Relaxed structures: Li6LaYBi4

In Li6LaYBi4, every Bi atom was replaced by P, As or Sb. Each began in the structure of Li6LaYBi4, and the atoms and the lattice relaxed within its symmetry.

Li6LaYSb4 (P2/m), held on the lattice of Li6LaYBi4, relaxed in PBE (VASP):
{"group": "P2/m", "cell": {"a": 7.447, "b": 4.705, "c": 8.123, "beta": 90.15}, "sites": [["La", "1a", 0, 0, 0], ["Li", "1d", 0.5, 0, 0], ["Li", "1h", 0.5, 0.5, 0.5], ["Li", "2m", 0.3578, 0, 0.3348], ["Li", "2n", 0.3492, 0.5, 0.8315], ["Sb", "2m", 0.2456, 0, 0.6613], ["Sb", "2n", 0.2558, 0.5, 0.1721], ["Y", "1f", 0, 0.5, 0.5]]}
